Relaxed structures: NaBF4

Films of NaBF4 with (001) faces were cut to different thicknesses. Each has the bulk's composition, and bare surfaces. The in-plane lattice was held at the bulk's, and all atoms relaxed.

NaBF4 (Cmcm), relaxed in r2SCAN (VASP):
{"group": "Cmcm", "cell": {"a": 6.73, "b": 6.05, "c": 6.729}, "sites": [["B", "4c", 0, 0.1494, 0.75], ["F", "8f", 0, 0.286, 0.5808], ["F", "8g", 0.1696, 0.0139, 0.75], ["Na", "4c", 0, 0.3534, 0.25]]}

NaBF4 (Cmcm), relaxed in PBE (Quantum ESPRESSO):
{"group": "Cmcm", "cell": {"a": 6.974, "b": 6.361, "c": 6.959}, "sites": [["B", "4c", 0, 0.1615, 0.75], ["F", "8f", 0, 0.2927, 0.5852], ["F", "8g", 0.1649, 0.0321, 0.75], ["Na", "4c", 0, 0.3449, 0.25]]}

The (001) surface of NaBF4 (Cmcm), 3.5 Å film, relaxed in r2SCAN (VASP):
6
Lattice="4.5238 -0.0293 0 -0.4514 4.5013 0 0 0 15.2959" pbc="T T F"
F 1.215 1.335 6.51
B 0.672 0.738 7.648
F 3.78 0.841 7.648
Na 2.625 2.883 7.648
F 0.485 3.842 7.648
F 1.215 1.335 8.786

The (001) surface of NaBF4 (Cmcm), 3.5 Å film, relaxed in PBE (Quantum ESPRESSO):
6
Lattice="4.7197 0.004 0 -0.4366 4.6995 0 0 0 15.2959" pbc="T T F"
F 1.264 1.388 6.503
B 0.712 0.782 7.648
F 4.01 0.931 7.648
Na 2.709 2.974 7.648
F 0.552 4.079 7.648
F 1.264 1.388 8.793

The (001) surface of NaBF4 (Cmcm), 6.9 Å film, relaxed in r2SCAN (VASP):
12
Lattice="4.5238 -0.0293 0 -0.4514 4.5013 0 0 0 18.7565" pbc="T T F"
F 1.235 1.357 6.564
B 0.646 0.709 7.642
F 3.765 0.828 7.613
F 0.473 3.826 7.613
Na 2.641 2.901 7.703
F 1.153 1.266 8.84
F 2.92 3.206 9.917
F 3.6 0.646 11.144
Na 1.431 1.571 11.054
F 0.307 3.644 11.144
B 3.426 3.763 11.115
F 2.837 3.115 12.192

The (001) surface of NaBF4 (Cmcm), 6.9 Å film, relaxed in PBE (Quantum ESPRESSO):
12
Lattice="4.7197 0.004 0 -0.4366 4.6995 0 0 0 18.7565" pbc="T T F"
F 1.362 1.495 6.529
F 4.048 0.973 7.525
F 0.591 4.121 7.525
B 0.739 0.812 7.582
Na 2.808 3.084 7.66
F 1.225 1.345 8.814
F 3.058 3.358 9.943
Na 1.475 1.619 11.096
F 3.692 0.582 11.232
F 0.235 3.731 11.232
B 3.544 3.892 11.175
F 2.921 3.208 12.227

The (001) surface of NaBF4 (Cmcm), 10.4 Å film, relaxed in r2SCAN (VASP):
18
Lattice="4.5238 -0.0293 0 -0.4514 4.5013 0 0 0 22.2171" pbc="T T F"
F 1.228 1.348 6.6
B 0.643 0.706 7.684
F 3.761 0.823 7.658
Na 2.638 2.897 7.739
F 0.468 3.821 7.658
F 1.154 1.267 8.876
F 2.904 3.189 9.968
F 3.617 0.671 11.109
Na 1.427 1.567 11.109
F 0.331 3.664 11.109
B 3.459 3.799 11.109
F 2.904 3.189 12.249
F 1.154 1.267 13.341
B 0.643 0.706 14.533
Na 2.638 2.897 14.478
F 3.761 0.823 14.559
F 0.468 3.821 14.559
F 1.228 1.348 15.617

The (001) surface of NaBF4 (Cmcm), 10.4 Å film, relaxed in PBE (Quantum ESPRESSO):
18
Lattice="4.7197 0.004 0 -0.4366 4.6995 0 0 0 22.2171" pbc="T T F"
F 1.328 1.458 6.511
F 4.021 0.943 7.526
F 0.563 4.092 7.526
B 0.713 0.783 7.573
Na 2.772 3.044 7.658
F 1.209 1.327 8.796
F 3.009 3.304 9.961
F 3.709 0.603 11.109
Na 1.444 1.586 11.109
F 0.255 3.749 11.109
B 3.571 3.922 11.109
F 3.009 3.304 12.256
F 1.209 1.327 13.421
B 0.713 0.783 14.644
Na 2.772 3.044 14.559
F 4.021 0.943 14.691
F 0.563 4.092 14.691
F 1.328 1.458 15.706

The (001) surface of NaBF4 (Cmcm), 13.8 Å film, relaxed in r2SCAN (VASP):
24
Lattice="4.5238 -0.0293 0 -0.4514 4.5013 0 0 0 25.6776" pbc="T T F"
F 1.238 1.36 6.641
B 0.652 0.716 7.723
F 3.77 0.833 7.696
F 0.478 3.831 7.696
Na 2.643 2.903 7.775
F 1.162 1.276 8.917
F 2.912 3.198 10.001
B 3.462 3.802 11.146
F 3.622 0.676 11.151
Na 1.432 1.572 11.152
F 0.335 3.669 11.151
F 2.902 3.187 12.281
F 1.17 1.285 13.397
B 0.61 0.67 14.532
F 3.738 0.803 14.526
Na 2.641 2.9 14.525
F 0.451 3.796 14.526
F 1.161 1.275 15.677
F 2.911 3.197 16.761
Na 1.429 1.569 17.902
F 3.595 0.641 17.982
F 0.302 3.639 17.982
B 3.42 3.756 17.955
F 2.834 3.112 19.037

The (001) surface of NaBF4 (Cmcm), 13.8 Å film, relaxed in PBE (Quantum ESPRESSO):
24
Lattice="4.7197 0.004 0 -0.4366 4.6995 0 0 0 25.6776" pbc="T T F"
F 1.349 1.482 6.509
F 4.042 0.966 7.523
F 0.585 4.115 7.523
B 0.734 0.807 7.572
Na 2.795 3.069 7.65
F 1.229 1.35 8.795
F 3.038 3.336 9.947
F 3.733 0.629 11.107
Na 1.475 1.619 11.105
F 0.278 3.776 11.107
B 3.594 3.947 11.101
F 3.026 3.323 12.241
F 1.257 1.38 13.437
B 0.689 0.756 14.577
F 4.005 0.928 14.571
Na 2.809 3.084 14.573
F 0.55 4.074 14.571
F 1.246 1.368 15.73
F 3.054 3.353 16.882
Na 1.488 1.635 18.028
B 3.549 3.897 18.105
F 3.698 0.589 18.154
F 0.241 3.737 18.154
F 2.934 3.222 19.168
